Relaxed structures: CoCu

Hydrostatic pressure was applied to CoCu. The atoms and the lattice relaxed at each pressure.

CoCu (P-3m1), spin-polarized, relaxed in PBEsol (VASP):
{"group": "P-3m1", "cell": {"a": 2.477, "c": 12.244}, "sites": [["Co", "1a", 0, 0, 0], ["Co", "2d", "1/3", "2/3", 0.1598], ["Cu", "1b", 0, 0, 0.5], ["Cu", "2d", "1/3", "2/3", 0.6706]]}

CoCu (P-3m1), spin-polarized, relaxed in LDA (GPAW):
{"group": "P-3m1", "cell": {"a": 2.451, "c": 12.107}, "sites": [["Co", "1a", 0, 0, 0], ["Co", "2d", "1/3", "2/3", 0.1603], ["Cu", "1b", 0, 0, 0.5], ["Cu", "2d", "1/3", "2/3", 0.6703]]}

CoCu (P-3m1), at 5 GPa, spin-polarized, relaxed in PBEsol (VASP):
{"group": "P-3m1", "cell": {"a": 2.458, "c": 12.138}, "sites": [["Co", "1a", 0, 0, 0], ["Co", "2d", "1/3", "2/3", 0.1602], ["Cu", "1b", 0, 0, 0.5], ["Cu", "2d", "1/3", "2/3", 0.6703]]}

CoCu (P-3m1), at 10 GPa, spin-polarized, relaxed in PBEsol (VASP):
{"group": "P-3m1", "cell": {"a": 2.441, "c": 12.046}, "sites": [["Co", "1a", 0, 0, 0], ["Co", "2d", "1/3", "2/3", 0.1606], ["Cu", "1b", 0, 0, 0.5], ["Cu", "2d", "1/3", "2/3", 0.67]]}

CoCu (P-3m1), at 15 GPa, spin-polarized, relaxed in PBEsol (VASP):
{"group": "P-3m1", "cell": {"a": 2.425, "c": 11.965}, "sites": [["Co", "1a", 0, 0, 0], ["Co", "2d", "1/3", "2/3", 0.1609], ["Cu", "1b", 0, 0, 0.5], ["Cu", "2d", "1/3", "2/3", 0.6699]]}

CoCu (P-3m1), at 15 GPa, spin-polarized, relaxed in LDA (GPAW):
{"group": "P-3m1", "cell": {"a": 2.406, "c": 11.856}, "sites": [["Co", "1a", 0, 0, 0], ["Co", "2d", "1/3", "2/3", 0.1613], ["Cu", "1b", 0, 0, 0.5], ["Cu", "2d", "1/3", "2/3", 0.6696]]}
